Relaxed structures: SnSi5C3Ge3

In SnSi5C3Ge3, one Ge atom in 9 (site 3 of 3) was replaced by P, As or Bi. All runs used one cell of 36 atoms, in which the atoms and the lattice relaxed.

SnSi5C3Ge3 (P3m1), relaxed in PBE (GPAW):
{"group": "P3m1", "cell": {"a": 3.604, "c": 18.001}, "sites": [["C", "1a", 0, 0, 0.8615], ["C", "1b", "1/3", "2/3", 0.2129], ["C", "1b", "1/3", "2/3", 0.7255], ["Ge", "1a", 0, 0, 0.3746], ["Ge", "1c", "2/3", "1/3", 0.0235], ["Ge", "1c", "2/3", "1/3", 0.5623], ["Si", "1a", 0, 0, 0.5071], ["Si", "1a", 0, 0, 0.9675], ["Si", "1b", "1/3", "2/3", 0.3178], ["Si", "1b", "1/3", "2/3", 0.8309], ["Si", "1c", "2/3", "1/3", 0.6961], ["Sn", "1c", "2/3", "1/3", 0.1703]]}

P substituting for Ge (site 3 of 3) in SnSi5C3Ge3 (P3m1), 1 in 9, relaxed in PBE (GPAW):
{"group": "P31m", "cell": {"a": 6.21, "c": 17.933}, "sites": [["C", "3c", 0, 0.3296, 0.7235], ["C", "3c", 0, 0.3342, 0.2136], ["C", "3c", 0, 0.6669, 0.8596], ["Ge", "1a", 0, 0, 0.0231], ["Ge", "2b", "1/3", "2/3", 0.0231], ["Ge", "2b", "1/3", "2/3", 0.5644], ["Ge", "3c", 0, 0.669, 0.3753], ["P", "1a", 0, 0, 0.5628], ["Si", "1a", 0, 0, 0.6974], ["Si", "2b", "1/3", "2/3", 0.6976], ["Si", "3c", 0, 0.3305, 0.8299], ["Si", "3c", 0, 0.3343, 0.3188], ["Si", "3c", 0, 0.6664, 0.9659], ["Si", "3c", 0, 0.676, 0.5085], ["Sn", "1a", 0, 0, 0.1706], ["Sn", "2b", "1/3", "2/3", 0.1701]]}

As substituting for Ge (site 3 of 3) in SnSi5C3Ge3 (P3m1), 1 in 9, relaxed in PBE (GPAW):
{"group": "P31m", "cell": {"a": 6.232, "c": 17.981}, "sites": [["As", "1a", 0, 0, 0.5633], ["C", "3c", 0, 0.3323, 0.7249], ["C", "3c", 0, 0.3338, 0.2128], ["C", "3c", 0, 0.6679, 0.8605], ["Ge", "1a", 0, 0, 0.0232], ["Ge", "2b", "1/3", "2/3", 0.0229], ["Ge", "2b", "1/3", "2/3", 0.5643], ["Ge", "3c", 0, 0.6681, 0.3737], ["Si", "1a", 0, 0, 0.7024], ["Si", "2b", "1/3", "2/3", 0.698], ["Si", "3c", 0, 0.3295, 0.831], ["Si", "3c", 0, 0.3341, 0.3178], ["Si", "3c", 0, 0.665, 0.5064], ["Si", "3c", 0, 0.6667, 0.9666], ["Sn", "1a", 0, 0, 0.1701], ["Sn", "2b", "1/3", "2/3", 0.1698]]}

Bi substituting for Ge (site 3 of 3) in SnSi5C3Ge3 (P3m1), 1 in 9, relaxed in PBE (GPAW):
{"group": "P31m", "cell": {"a": 6.284, "c": 18.119}, "sites": [["Bi", "1a", 0, 0, 0.5676], ["C", "3c", 0, 0.3327, 0.2109], ["C", "3c", 0, 0.3467, 0.7276], ["C", "3c", 0, 0.6697, 0.8626], ["Ge", "1a", 0, 0, 0.0234], ["Ge", "2b", "1/3", "2/3", 0.0224], ["Ge", "2b", "1/3", "2/3", 0.5638], ["Ge", "3c", 0, 0.6662, 0.37], ["Si", "1a", 0, 0, 0.7181], ["Si", "2b", "1/3", "2/3", 0.6993], ["Si", "3c", 0, 0.3281, 0.8327], ["Si", "3c", 0, 0.3337, 0.3151], ["Si", "3c", 0, 0.6406, 0.5013], ["Si", "3c", 0, 0.6677, 0.9677], ["Sn", "1a", 0, 0, 0.1687], ["Sn", "2b", "1/3", "2/3", 0.1686]]}
